Relaxed structures: TiZrO4

In TiZrO4 at 10 GPa, every O atom was replaced by S or Se. Each began in the structure of TiZrO4, and the atoms and the lattice relaxed at 10 GPa within its symmetry.

TiZrS4 (R-3m), at 10 GPa, relaxed in r2SCAN (VASP):
{"group": "R-3m", "cell": {"a": 4.551, "c": 33.227}, "sites": [["S", "6c", 0, 0, 0.057], ["S", "6c", 0, 0, 0.1996], ["S", "6c", 0, 0, 0.3019], ["S", "6c", 0, 0, 0.4542], ["Ti", "6c", 0, 0, 0.128], ["Zr", "6c", 0, 0, 0.378]]}

TiZrS4 (R-3m), at 10 GPa, relaxed in PBEsol (VASP):
{"group": "R-3m", "cell": {"a": 4.505, "c": 32.341}, "sites": [["S", "6c", 0, 0, 0.0543], ["S", "6c", 0, 0, 0.2006], ["S", "6c", 0, 0, 0.2997], ["S", "6c", 0, 0, 0.4549], ["Ti", "6c", 0, 0, 0.1273], ["Zr", "6c", 0, 0, 0.3774]]}

TiZrSe4 (R-3m), at 10 GPa, relaxed in r2SCAN (VASP):
{"group": "R-3m", "cell": {"a": 4.809, "c": 34.314}, "sites": [["Se", "6c", 0, 0, 0.0542], ["Se", "6c", 0, 0, 0.1999], ["Se", "6c", 0, 0, 0.2999], ["Se", "6c", 0, 0, 0.4537], ["Ti", "6c", 0, 0, 0.127], ["Zr", "6c", 0, 0, 0.3769]]}

TiZrSe4 (R-3m), at 10 GPa, relaxed in PBEsol (VASP):
{"group": "R-3m", "cell": {"a": 4.759, "c": 33.57}, "sites": [["Se", "6c", 0, 0, 0.0518], ["Se", "6c", 0, 0, 0.2002], ["Se", "6c", 0, 0, 0.2977], ["Se", "6c", 0, 0, 0.4541], ["Ti", "6c", 0, 0, 0.1259], ["Zr", "6c", 0, 0, 0.3759]]}
